Crystal record: HfZrTiS6 (P312)

HfZrTiS6 was built from HfZrTiSe6 (P312; itself made from HfSe2 by substitution) by replacing Se by S.

Method
r2SCAN+D3(BJ): meta-GGA DFT (our DFT code), gave the structure
HSE06+D3(BJ): hybrid DFT (our DFT code), relaxed for itself
rVV10: plane-wave DFT (our DFT code), relaxed for itself

Computing times, on virtual CPUs of a shared AMD EPYC server
Method | k-points | One run
r2SCAN+D3(BJ) (our DFT code) | 6×6×5 | 61 s on 1 CPU
r2SCAN+D3(BJ) (VASP) | 6×6×5 | not given
rVV10 (our DFT code) | 6×6×5 | 30 s on 1 CPU
OFR2 (VASP) | 6×6×5 | not given
r2SCAN (GPAW) | 6×6×5 | not given
HSE06+D3(BJ) (our DFT code) | 6×6×5 | 70 s on 4 CPUs
One run is the wall time to compute the 9-atom cell from scratch, at fixed geometry with those k-points, plus any analysis of its bands, orbitals and charges, which differs between methods.

The formation energy's elemental references include the S8 molecule. HSE06+D3(BJ) (our DFT code): In tests on layered crystals, this functional made a layer's own lattice about 1% too small, and put the layers about 3% too close.

Properties
Property | Method and value
Band gap (eV) | r2SCAN+D3(BJ) gives 0.80, HSE06+D3(BJ) gives 1.07, rVV10 gives 0.49
Formation energy (eV/atom) | r2SCAN+D3(BJ) gives −1.772, HSE06+D3(BJ) gives −1.760, rVV10 gives −1.601
Volume per atom (Å³) | r2SCAN+D3(BJ) gives 21.41, HSE06+D3(BJ) gives 20.20, rVV10 gives 21.82
Bulk modulus (GPa) | HSE06+D3(BJ) gives 48, rVV10 gives 41

In r2SCAN+D3(BJ) the gap is indirect; the valence edge is mainly S p. LDA in the program VASP disagrees on the band gap, giving 0.11 eV.

Stability
At 0 K, r2SCAN+D3(BJ) finds no imaginary vibration at the zone centre.

Structure
The crystal is trigonal (P312). Its primitive cell in JSON:
{"lattice_angstrom": [[6.1897, 0.0, 0.0], [-3.0949, 5.3605, 0.0], [0.0, 0.0, 5.8066]], "species": ["Ti", "S", "S", "S", "S", "S", "S", "Zr", "Hf"], "fractional": [[0.3333, 0.6667, 0.0], [0.3305, 0.344, 0.7545], [0.0136, 0.344, 0.2455], [0.0136, 0.6695, 0.7545], [0.656, 0.6695, 0.2455], [0.656, 0.9864, 0.7545], [0.3305, 0.9864, 0.2455], [0.6667, 0.3333, 0.0], [0.0, 0.0, 0.0]]}